Crystal record: La2YNi2B2N3 (I4/mmm)

The starting structure is a calculated one from the Open Quantum Materials Database.

Method
Our DFT code relaxed the cell in r2SCAN, with our DFT code's soft PAW datasets, plane waves to 500 eV, Gaussian smearing of 0.1 eV. That geometry also served for the hybrid HSE06 (our DFT code). A copy was also relaxed with PBEsol (our DFT code) and the machine-learned potential MACE-MPA-0.

Computing times, on virtual CPUs of a shared Intel Xeon server
Method | k-points | One run
r2SCAN (our DFT code) | 9×9×9 | 2.9 min on 1 CPU
r2SCAN (VASP) | 9×9×9 | not given
PBEsol (our DFT code) | 9×9×9 | 77 s on 1 CPU
r2SCAN+rVV10 (our DFT code) | 9×9×9 | 1.7 min on 1 CPU
HSE06 (our DFT code) | 9×9×9 | 80 s on 12 CPUs
HISS (our DFT code) | 9×9×9 | 95 s on 12 CPUs
MACE-MPA-0 | n/a | under 1 s on 1 CPU
PBEsol+DMFT (w2dynamics) | 10×10×10 | not given
One run is the wall time to compute the 10-atom cell from scratch, at fixed geometry with those k-points, plus any analysis of its bands, orbitals and charges, which differs between methods. DMFT's k-points and times are for primitive cells, which can have fewer atoms, and one run covers its bands and all the iterations of its loop.

The properties listed below are for a state with no moment on Ni. HSE06 tends to make a metal's bands too wide and its moments too large, so a GGA is often nearer to measurement. The density of states is a broadened average over interpolated bands, and can be 20% or more from the value at the Fermi level itself.

Properties
Property | r2SCAN | HSE06 | PBEsol | MACE-MPA-0
Formation energy (eV/atom) | −1.186 | n/a | −1.152 | −1.111
Volume per atom (Å³) | 13.38 | n/a | 13.02 | 13.62
Bulk modulus (GPa) | n/a | n/a | 168 | 125
Density of states at E_F (states/eV per atom) | 0.45 | 0.36 | 0.42 | n/a
Shear modulus (GPa) | n/a | n/a | 77 | 65
Debye temperature from elasticity (K) | n/a | n/a | 471 | 433
Highest phonon at Γ (cm⁻¹) | n/a | n/a | 1003 | 908

It has no band gap in r2SCAN. It has none in HSE06 or HISS either. Dynamical mean-field theory (PBEsol+DMFT in w2dynamics; U = 8.9 eV and J = 0.93 eV on Ni d; a static U of 6 eV on N p; no 4f states) describes the paramagnet at 600 K. Such results depend on U and J, and some true Mott insulators stay metals. The paramagnet is a Fermi liquid. It has a mass enhancement of 1.0 and no large unscreened d moment.

Stability
At 0 K, PBEsol finds no imaginary vibration at the zone centre, though MACE-MPA-0 finds it unstable, with imaginary vibration at the zone centre (down to 87i cm⁻¹).

Structure
The crystal is tetragonal, I4/mmm (No. 139), with a = 3.662 Å, c = 19.951 Å. Its sites are B 4e (0, 0, 0.1928); N 2b (0, 0, 1/2), 4e (0, 0, 0.1200); Ni 4d (0, 1/2, 1/4); Y 2a (0, 0, 0); La 4e (0, 0, 0.3737).